Relaxed structures: MgPbSn2Te4

In MgPbSn2Te4, one Pb atom in 4 was replaced by Sb or Bi. All runs used one cell of 32 atoms, in which the atoms and the lattice relaxed.

MgPbSn2Te4 (P2/m), relaxed in HSE12:
{"group": "P2/m", "cell": {"a": 7.715, "b": 4.456, "c": 7.758, "beta": 109.6}, "sites": [["Mg", "1f", 0, 0.5, 0.5], ["Pb", "1a", 0, 0, 0], ["Sn", "1e", 0.5, 0.5, 0], ["Sn", "1g", 0.5, 0, 0.5], ["Te", "2m", 0.2373, 0, 0.7321], ["Te", "2n", 0.2481, 0.5, 0.2625]]}

Sb substituting for Pb in MgPbSn2Te4 (P2/m), 1 in 4, spin-polarized, relaxed in r2SCAN:
{"group": "C2/m", "cell": {"a": 17.751, "b": 8.918, "c": 12.715, "beta": 90.31}, "sites": [["Mg", "8j", 0.1254, 0.2494, 0.7494], ["Pb", "2b", 0, 0.5, 0], ["Pb", "4i", 0.2495, 0.5, 0.5011], ["Sb", "2a", 0, 0, 0], ["Sn", "2c", 0, 0, 0.5], ["Sn", "2d", 0, 0.5, 0.5], ["Sn", "4i", 0.2497, 0, 0.9982], ["Sn", "8j", 0.1241, 0.2482, 0.254], ["Te", "4i", 0.0052, 0, 0.7472], ["Te", "4i", 0.0075, 0.5, 0.7471], ["Te", "4i", 0.2411, 0, 0.7525], ["Te", "4i", 0.2417, 0.5, 0.7533], ["Te", "8j", 0.1221, 0.2498, 0.506], ["Te", "8j", 0.1247, 0.2415, 0.992]]}

Sb substituting for Pb in MgPbSn2Te4 (P2/m), 1 in 4, spin-polarized, relaxed in PBEsol:
{"group": "C2/m", "cell": {"a": 17.492, "b": 8.837, "c": 12.564, "beta": 90.34}, "sites": [["Mg", "8j", 0.1245, 0.2496, 0.7488], ["Pb", "2b", 0, 0.5, 0], ["Pb", "4i", 0.2494, 0.5, 0.5008], ["Sb", "2a", 0, 0, 0], ["Sn", "2c", 0, 0, 0.5], ["Sn", "2d", 0, 0.5, 0.5], ["Sn", "4i", 0.249, 0.5, 0.0006], ["Sn", "8j", 0.1252, 0.2493, 0.2526], ["Te", "4i", 0.0054, 0, 0.7491], ["Te", "4i", 0.0069, 0.5, 0.7473], ["Te", "4i", 0.2416, 0.5, 0.7534], ["Te", "4i", 0.2419, 0, 0.7528], ["Te", "8j", 0.1221, 0.2496, 0.506], ["Te", "8j", 0.125, 0.2421, 0.9935]]}

Bi substituting for Pb in MgPbSn2Te4 (P2/m), 1 in 4, spin-polarized, relaxed in r2SCAN:
{"group": "C2/m", "cell": {"a": 17.774, "b": 8.943, "c": 12.734, "beta": 90.42}, "sites": [["Bi", "2a", 0, 0, 0], ["Mg", "8j", 0.1255, 0.2501, 0.7499], ["Pb", "2b", 0, 0.5, 0], ["Pb", "4i", 0.2496, 0.5, 0.5014], ["Sn", "2c", 0, 0, 0.5], ["Sn", "2d", 0, 0.5, 0.5], ["Sn", "4i", 0.2488, 0, 0.998], ["Sn", "8j", 0.1243, 0.2492, 0.2548], ["Te", "4i", 0.0061, 0, 0.7459], ["Te", "4i", 0.0076, 0.5, 0.7469], ["Te", "4i", 0.2417, 0, 0.7524], ["Te", "4i", 0.2421, 0.5, 0.7528], ["Te", "8j", 0.1221, 0.2499, 0.5055], ["Te", "8j", 0.1263, 0.2461, 0.9913]]}

Bi substituting for Pb in MgPbSn2Te4 (P2/m), 1 in 4, spin-polarized, relaxed in PBEsol:
{"group": "C2/m", "cell": {"a": 17.532, "b": 8.848, "c": 12.589, "beta": 90.45}, "sites": [["Bi", "2a", 0, 0, 0], ["Mg", "8j", 0.1249, 0.25, 0.7487], ["Pb", "2b", 0, 0.5, 0], ["Pb", "4i", 0.2495, 0.5, 0.5008], ["Sn", "2c", 0, 0, 0.5], ["Sn", "2d", 0, 0.5, 0.5], ["Sn", "4i", 0.2495, 0, 0.9993], ["Sn", "8j", 0.1251, 0.2498, 0.2531], ["Te", "4i", 0.0059, 0, 0.7467], ["Te", "4i", 0.0072, 0.5, 0.7472], ["Te", "4i", 0.2421, 0, 0.7528], ["Te", "4i", 0.2423, 0.5, 0.7531], ["Te", "8j", 0.1221, 0.2497, 0.5056], ["Te", "8j", 0.1266, 0.2467, 0.993]]}
